Computed properties of Ca2CuFeO3Se (P4/nmm)

The starting structure is a calculated one from the Open Quantum Materials Database.

How was it computed?
Structure relaxed by PBEsol in the program VASP. Also run on that structure: r2SCAN (VASP). Relaxed separately: the machine-learned potential PET-OMat-S.

Computing times, on virtual CPUs of a shared AMD EPYC server
Method | k-points | One run
PBEsol (VASP) | 9×9×2 | not given
r2SCAN (VASP) | 9×9×2 | not given
HSE06 (VASP) | 5×5×1 | not given
PET-OMat-S | n/a | under 1 s on 1 CPU
PBEsol+DMFT (w2dynamics) | 10×10×2 | 19 min on 8 CPUs
One run is the wall time to compute the 16-atom cell from scratch, at fixed geometry with those k-points, plus any analysis of its bands, orbitals and charges, which differs between methods. DMFT's k-points and times are for primitive cells, which can have fewer atoms, and one run covers its bands and all the iterations of its loop.

The spins were started parallel, and another order may lie lower.

Where are the atoms?
The crystal is tetragonal (P4/nmm). Its primitive cell in extended XYZ format, in Å:
16
Lattice="3.8022 0 0 0 3.8022 0 0 0 15.1794" pbc="T T T"
O 1.901 0 8.528
O 0 1.901 6.651
O 0 0 4.475
O 1.901 1.901 10.705
O 1.901 1.901 4.475
O 0 0 10.705
Ca 1.901 0 3.017
Ca 0 1.901 12.163
Ca 1.901 0 6.311
Ca 0 1.901 8.869
Fe 1.901 0 10.435
Fe 0 1.901 4.744
Cu 0 0 0
Cu 1.901 1.901 0
Se 1.901 0 13.595
Se 0 1.901 1.584

What does the calculation predict?
Property | Method and value
Formation energy (eV/atom) | PBEsol gives −1.846
Spin moment per atom (μB) | PBEsol gives 0.52, r2SCAN gives 0.59
Volume per atom (Å³) | PBEsol gives 13.72, PET-OMat-S gives 14.65
Bulk modulus (GPa) | PET-OMat-S gives 90

It has no band gap in PBEsol, and the states at the Fermi level are mainly Fe d. Dynamical mean-field theory (PBEsol+DMFT in w2dynamics; U = 7.2 eV and J = 0.82 eV on Fe d; a static U of 8 eV on O p and 3 eV on Se p) describes the paramagnet at 600 K. Such results depend on U and J, and a gap is typically 0.6 eV off. The paramagnet is an insulator, whose gap is set by a wide band with few states. It has a gap of about 1.6 eV and unscreened d moments of up to 4.6 μB.

What has been measured?
The measured lattice constant a is 3.8596 Å (Charkin et al., 2010; one of 2 reports), while PBEsol gives 3.802 Å. The measured lattice constant c is 15.2985 Å (Charkin et al., 2010; one of 2 reports), while PBEsol gives 15.179 Å. The measured volume per atom is 14.24 Å³ (Charkin et al., 2010; one of 2 reports), while PBEsol gives 13.72 Å³.

What is known of its stability?
At 0 K, PET-OMat-S finds it unstable, with imaginary vibration at the zone centre (down to 61i cm⁻¹).